Fe2RuPd (Pmmm)

This crystal was built from Fe2CoNi (P2/m; itself made from NiCu by substitution) by replacing Ni by Pd, then replacing Co by Ru.

How was it computed?
PBEsol: plane-wave DFT (GPAW), gave the structure
PET-OMat-S: machine-learned potential, relaxed for itself
r2SCAN: meta-GGA DFT (VASP), at the PBEsol geometry
PBE: plane-wave DFT (VASP), relaxed for itself

Computing times, on virtual CPUs of a shared server
Method | k-points | One run
PBEsol (GPAW) | 16×12×16 | 16 min on 8 CPUs
PBE (VASP) | 16×12×16 | not given
r2SCAN (VASP) | 16×12×16 | not given
PET-OMat-S | n/a | under 1 s on 1 CPU
One run is the wall time to compute the 4-atom cell from scratch, at fixed geometry with those k-points, plus any analysis of its bands, orbitals and charges, which differs between methods.

The density of states is a broadened average over interpolated bands, and can be 20% or more from the value at the Fermi level itself. The Fermi velocity is from interpolated bands, which at times puts it 10 to 20% too low. The spins were started parallel, and another order may lie lower.

Where are the atoms?
data_Fe2RuPd
_symmetry_space_group_name_H-M 'Pmmm'
_symmetry_Int_Tables_number 47
_cell_length_a 2.63
_cell_length_b 3.627
_cell_length_c 5.291
_cell_angle_alpha 90
_cell_angle_beta 90
_cell_angle_gamma 90
loop_
_atom_site_label
_atom_site_fract_x
_atom_site_fract_y
_atom_site_fract_z
Fe1 0.5 0.5 0.2668
Ru1 0 0 0.5
Pd1 0 0 0

What does the calculation predict?
Formation energy (eV/atom): PBEsol gives 0.116, PET-OMat-S gives 0.106, PBE gives 0.116
Spin moment per atom (μB): PBEsol gives 1.07, r2SCAN gives 1.40, PBE gives 1.19
Volume per atom (Å³): PBEsol gives 12.61, PET-OMat-S gives 13.13, PBE gives 13.19
Bulk modulus (GPa): PET-OMat-S gives 120
Density of states at E_F (states/eV per atom): PBEsol gives 1.04, r2SCAN gives 1.01, PBE gives 1.14
Mean Fermi velocity (10⁵ m/s): PBEsol gives 2.9, r2SCAN gives 3.1, PBE gives 2.8

It has no band gap in PBEsol, and the states at the Fermi level are mainly Fe d and Ru d.

What is known of its stability?
At 0 K, PET-OMat-S finds no imaginary vibration in a supercell of 64 atoms. In PBEsol it is unstable against its elements.